Tetragonal CsRbNaScF6 from first principles

CsRbNaScF6 was built from Rb2NaScF6 (Fm-3m) by replacing 50% of the Rb by Cs in an ordered pattern, then rearranging the Cs and Rb atoms into a pattern of space group P42/mmc.

How was it computed?
Structure relaxed by PBEsol in the program VASP. Also run on that structure: the hybrid PBE0 (VASP). Relaxed separately: the machine-learned potential PET-MAD-S 1.6 and PBE (Quantum ESPRESSO).

Computing times, on virtual CPUs of a shared server
Method | k-points | One run
PBEsol (VASP) | 4×4×3 | not given
PBE (Quantum ESPRESSO) | 4×4×3 | 2.2 min on 8 CPUs
PBE0 (VASP) | 2×2×2 | not given
PET-MAD-S 1.6 | n/a | under 1 s on 1 CPU
One run is the wall time to compute the 20-atom cell from scratch, at fixed geometry with those k-points, plus any analysis of its bands, orbitals and charges, which differs between methods.

Where are the atoms?
{"space_group": "P42/mmc (No. 131)", "abc_angstrom": [6.145, 6.145, 8.679], "angles": [90, 90, 90], "sites": [["F", "8q", 0.2367, 0.271, 0], ["F", "4i", 0, 0.5, 0.2331], ["Na", "2d", 0.5, 0, 0], ["Sc", "2c", 0, 0.5, 0], ["Cs", "2e", 0, 0, 0.25], ["Rb", "2f", 0.5, 0.5, 0.25]]}

Na has 6 F at 2.32 Å; Sc has 6 F at 2.02 Å.

What does the calculation predict?
Property | Method and value
Band gap (eV) | PBEsol gives 7.03, PBE0 gives 10.21, PBE gives 6.92
Formation energy (eV/atom) | PBEsol gives −3.336, PET-MAD-S 1.6 gives −3.617, PBE gives −3.314
Volume per atom (Å³) | PBEsol gives 16.39, PET-MAD-S 1.6 gives 16.41, PBE gives 17.45
Bulk modulus (GPa) | PET-MAD-S 1.6 gives 42

In PBEsol the gap is nearly direct in this ordered cell; the valence edge is mainly F p; the conduction edge is mainly Sc d.

What is known of its stability?
At 0 K, PET-MAD-S 1.6 finds no imaginary vibration in a supercell of 80 atoms.